Relaxed structures: Mg3Li2Au

One point defect at a time was put into Mg3Li2Au: Mg vacancy (14-fold site); Li-on-Mg antisite (14-fold site); Mg vacancy (8-fold site). The perfect cell has 36 atoms. Its lattice was held, and the atoms relaxed.

A neutral Mg vacancy (14-fold site) in Mg3Li2Au (P-3m1), 36-atom cell, relaxed in PBEsol (VASP):
{"group": "P31m", "cell": {"a": 8.034, "c": 11.451}, "sites": [["Au", "3c", 0, 0.6561, 0.6634], ["Au", "3c", 0, 0.6643, 0.1636], ["Li", "1a", 0, 0, 0.7012], ["Li", "1a", 0, 0, 0.9877], ["Li", "2b", "1/3", "2/3", 0.0091], ["Li", "2b", "1/3", "2/3", 0.5061], ["Li", "3c", 0, 0.3079, 0.8136], ["Li", "3c", 0, 0.3439, 0.3156], ["Mg", "1a", 0, 0, 0.2382], ["Mg", "2b", "1/3", "2/3", 0.2446], ["Mg", "2b", "1/3", "2/3", 0.7464], ["Mg", "3c", 0, 0.3208, 0.5756], ["Mg", "3c", 0, 0.3289, 0.0786], ["Mg", "3c", 0, 0.6523, 0.9122], ["Mg", "3c", 0, 0.6813, 0.4149]]}

A neutral Li-on-Mg antisite (14-fold site) in Mg3Li2Au (P-3m1), 36-atom cell, relaxed in PBEsol (VASP):
{"group": "P31m", "cell": {"a": 8.034, "c": 11.451}, "sites": [["Au", "3c", 0, 0.6658, 0.1667], ["Au", "3c", 0, 0.667, 0.6667], ["Li", "1a", 0, 0, 0.005], ["Li", "1a", 0, 0, 0.518], ["Li", "1a", 0, 0, 0.744], ["Li", "2b", "1/3", "2/3", 0.0113], ["Li", "2b", "1/3", "2/3", 0.5095], ["Li", "3c", 0, 0.317, 0.8215], ["Li", "3c", 0, 0.3342, 0.3241], ["Mg", "1a", 0, 0, 0.2479], ["Mg", "2b", "1/3", "2/3", 0.2487], ["Mg", "2b", "1/3", "2/3", 0.7494], ["Mg", "3c", 0, 0.3319, 0.0849], ["Mg", "3c", 0, 0.334, 0.5855], ["Mg", "3c", 0, 0.6587, 0.9159], ["Mg", "3c", 0, 0.6686, 0.4171]]}

A neutral Mg vacancy (8-fold site) in Mg3Li2Au (P-3m1), 36-atom cell, relaxed in PBEsol (VASP):
{"group": "P-31m", "cell": {"a": 8.034, "c": 11.451}, "sites": [["Au", "2e", 0, 0, 0.2499], ["Au", "4h", "1/3", "2/3", 0.2419], ["Li", "6k", 0, 0.2666, 0.5857], ["Li", "6k", 0, 0.3338, 0.0913], ["Mg", "1a", 0, 0, 0], ["Mg", "2c", "1/3", "2/3", 0], ["Mg", "2d", "1/3", "2/3", 0.5], ["Mg", "6k", 0, 0.3276, 0.8291], ["Mg", "6k", 0, 0.363, 0.3305]]}
